Relaxed structures: Ta3Nb

Films of Ta3Nb with (010) faces were cut to different thicknesses. Each has the bulk's composition, and bare surfaces. Indices refer to the conventional cell of the ordered crystal (Cmmm). On the cubic axes of the simpler crystal in which Nb and Ta aren't told apart, (010) is of the type {110}. The in-plane lattice was held at the bulk's, and all atoms relaxed.

The (010) surface of Ta3Nb (Cmmm), 4.7 Å film, relaxed in PBE (GPAW):
8
Lattice="9.3604 0 0 0 3.3192 0 0 0 15.3501" pbc="T T F"
Ta 0 0 6.592
Nb 4.68 0 6.631
Ta 2.317 1.66 6.599
Ta 7.043 1.66 6.599
Nb 4.68 1.66 8.72
Ta 2.317 0 8.751
Ta 7.043 0 8.751
Ta 0 1.66 8.758

The (010) surface of Ta3Nb (Cmmm), 7.1 Å film, relaxed in PBE (GPAW):
12
Lattice="9.3604 0 0 0 3.3192 0 0 0 17.7001" pbc="T T F"
Ta 0 0 6.571
Nb 4.68 0 6.599
Ta 2.335 1.66 6.588
Ta 7.026 1.66 6.588
Ta 2.33 0 8.85
Ta 7.03 0 8.85
Ta 0 1.66 8.85
Nb 4.68 1.66 8.85
Ta 0 0 11.129
Nb 4.68 0 11.102
Ta 2.335 1.66 11.112
Ta 7.026 1.66 11.112

The (010) surface of Ta3Nb (Cmmm), 9.4 Å film, relaxed in PBE (GPAW):
16
Lattice="9.3604 0 0 0 3.3192 0 0 0 20.0502" pbc="T T F"
Ta 0 0 6.607
Nb 4.68 0 6.645
Ta 2.335 1.66 6.612
Ta 7.026 1.66 6.612
Ta 2.336 0 8.846
Ta 7.024 0 8.846
Ta 0 1.66 8.846
Nb 4.68 1.66 8.855
Ta 0 0 11.204
Nb 4.68 0 11.195
Ta 2.336 1.66 11.205
Ta 7.024 1.66 11.205
Ta 2.335 0 13.438
Ta 7.026 0 13.438
Ta 0 1.66 13.444
Nb 4.68 1.66 13.405
